Relaxed structures: NbMnB2

Films of NbMnB2 with (010) faces were cut to different thicknesses. Each has the bulk's composition, and bare surfaces. Indices refer to the conventional cell of the ordered crystal (Amm2). The in-plane lattice was held at the bulk's, and all atoms relaxed.

The (010) surface of NbMnB2 (Amm2), 4.8 Å film, spin-polarized, relaxed in PBE (GPAW):
12
Lattice="8.2611 0 0 0 3.0491 0 0 0 16.187" pbc="T T F"
Nb 2.84 0 6.525
B 0.504 0 6.589
B 8.012 1.525 6.586
Mn 5.24 1.525 6.684
B 4.578 0 8.094
Nb 7.033 0 8.094
Mn 1.234 1.525 8.094
B 3.528 1.525 8.094
Mn 5.24 1.525 9.503
B 0.504 0 9.598
B 8.012 1.525 9.601
Nb 2.84 0 9.663

The (010) surface of NbMnB2 (Amm2), 6.4 Å film, spin-polarized, relaxed in PBE (GPAW):
16
Lattice="8.2611 0 0 0 3.0491 0 0 0 17.7805" pbc="T T F"
B 0.329 0 6.133
B 0.493 1.525 6.464
Mn 5.047 1.525 6.569
Nb 2.584 0 6.688
Nb 7.066 0 7.886
B 4.532 0 8.055
B 3.511 1.525 8.187
Mn 1.222 1.525 8.466
Mn 5.353 1.525 9.315
B 7.642 1.525 9.593
B 0.401 0 9.726
Nb 2.935 0 9.894
Nb 6.714 0 11.092
Mn 0.916 1.525 11.211
B 4.623 1.525 11.316
B 4.459 0 11.647

The (010) surface of NbMnB2 (Amm2), 9.6 Å film, spin-polarized, relaxed in PBE (GPAW):
24
Lattice="8.2611 0 0 0 3.0491 0 0 0 20.9676" pbc="T T F"
B 0.568 0 6.592
Nb 2.816 0 6.551
Mn 5.225 1.525 6.621
B 8.173 1.525 6.575
Nb 7.047 0 8.008
B 4.592 0 8.101
B 3.575 1.525 8.091
Mn 1.193 1.525 8.277
B 0.494 0 9.704
Nb 2.863 0 9.73
Mn 5.219 1.525 9.659
B 7.8 1.525 9.663
Nb 6.993 0 11.238
B 4.624 0 11.264
Mn 1.089 1.525 11.309
B 3.67 1.525 11.304
Mn 5.324 1.525 12.69
B 0.462 0 12.867
B 7.706 1.525 12.876
Nb 2.917 0 12.959
Mn 1.095 1.525 14.346
B 4.699 0 14.376
Nb 6.947 0 14.417
B 4.042 1.525 14.392
